Relaxed structures: InGa3P4

In InGa3P4, every In atom was replaced by Al or Sb. Each began in the structure of InGa3P4, and the atoms and the lattice relaxed within its symmetry.

InGa3P4 (R3m), relaxed in PBE+D3(BJ) (CP2K):
{"group": "R3m", "cell": {"a": 3.936, "c": 38.786}, "sites": [["Ga", "3a", 0, 0, 0.0025], ["Ga", "3a", 0, 0, 0.4974], ["Ga", "3a", 0, 0, 0.7503], ["In", "3a", 0, 0, 0.2505], ["P", "3a", 0, 0, 0.0637], ["P", "3a", 0, 0, 0.3162], ["P", "3a", 0, 0, 0.558], ["P", "3a", 0, 0, 0.8113]]}

AlGa3P4 (R3m), relaxed in PBE+D3(BJ) (CP2K):
{"group": "R3m", "cell": {"a": 3.86, "c": 37.826}, "sites": [["Al", "3a", 0, 0, 0.25], ["Ga", "3a", 0, 0, 0.0004], ["Ga", "3a", 0, 0, 0.4997], ["Ga", "3a", 0, 0, 0.7499], ["P", "3a", 0, 0, 0.0626], ["P", "3a", 0, 0, 0.3125], ["P", "3a", 0, 0, 0.5626], ["P", "3a", 0, 0, 0.8123]]}

SbGa3P4 (R3m), unstable to distortion according to a learned potential, relaxed in PBE+D3(BJ) (CP2K):
{"group": "R3m", "cell": {"a": 3.858, "c": 41.974}, "sites": [["Ga", "3a", 0, 0, 0.0084], ["Ga", "3a", 0, 0, 0.4928], ["Ga", "3a", 0, 0, 0.7507], ["P", "3a", 0, 0, 0.0658], ["P", "3a", 0, 0, 0.3235], ["P", "3a", 0, 0, 0.55], ["P", "3a", 0, 0, 0.808], ["Sb", "3a", 0, 0, 0.2508]]}
